Relaxed structures: Ca3GeN

In Ca3GeN, every N atom was replaced by P or As. Each began in the structure of Ca3GeN, and the atoms and the lattice relaxed within its symmetry.

Ca3GeN (Pm-3m), relaxed in PW91 (SIESTA):
{"group": "Pm-3m", "cell": {"a": 4.817}, "sites": [["Ca", "3c", 0, 0.5, 0.5], ["Ge", "1a", 0, 0, 0], ["N", "1b", 0.5, 0.5, 0.5]]}

Ca3GeP (Pm-3m), unstable to distortion according to a learned potential, relaxed in PBEsol (our DFT code):
{"group": "Pm-3m", "cell": {"a": 5.319}, "sites": [["Ca", "3c", 0, 0.5, 0.5], ["Ge", "1a", 0, 0, 0], ["P", "1b", 0.5, 0.5, 0.5]]}

Ca3GeP (Pm-3m), unstable to distortion according to a learned potential, relaxed in r2SCAN (our DFT code):
{"group": "Pm-3m", "cell": {"a": 5.368}, "sites": [["Ca", "3c", 0, 0.5, 0.5], ["Ge", "1a", 0, 0, 0], ["P", "1b", 0.5, 0.5, 0.5]]}

Ca3GeP (Pm-3m), unstable to distortion according to a learned potential, relaxed in PW91 (SIESTA):
{"group": "Pm-3m", "cell": {"a": 5.378}, "sites": [["Ca", "3c", 0, 0.5, 0.5], ["Ge", "1a", 0, 0, 0], ["P", "1b", 0.5, 0.5, 0.5]]}

Ca3GeAs (Pm-3m), unstable to distortion according to a learned potential, relaxed in PBEsol (our DFT code):
{"group": "Pm-3m", "cell": {"a": 5.425}, "sites": [["As", "1b", 0.5, 0.5, 0.5], ["Ca", "3c", 0, 0.5, 0.5], ["Ge", "1a", 0, 0, 0]]}

Ca3GeAs (Pm-3m), unstable to distortion according to a learned potential, relaxed in r2SCAN (our DFT code):
{"group": "Pm-3m", "cell": {"a": 5.47}, "sites": [["As", "1b", 0.5, 0.5, 0.5], ["Ca", "3c", 0, 0.5, 0.5], ["Ge", "1a", 0, 0, 0]]}

Ca3GeAs (Pm-3m), unstable to distortion according to a learned potential, relaxed in PW91 (SIESTA):
{"group": "Pm-3m", "cell": {"a": 5.486}, "sites": [["As", "1b", 0.5, 0.5, 0.5], ["Ca", "3c", 0, 0.5, 0.5], ["Ge", "1a", 0, 0, 0]]}
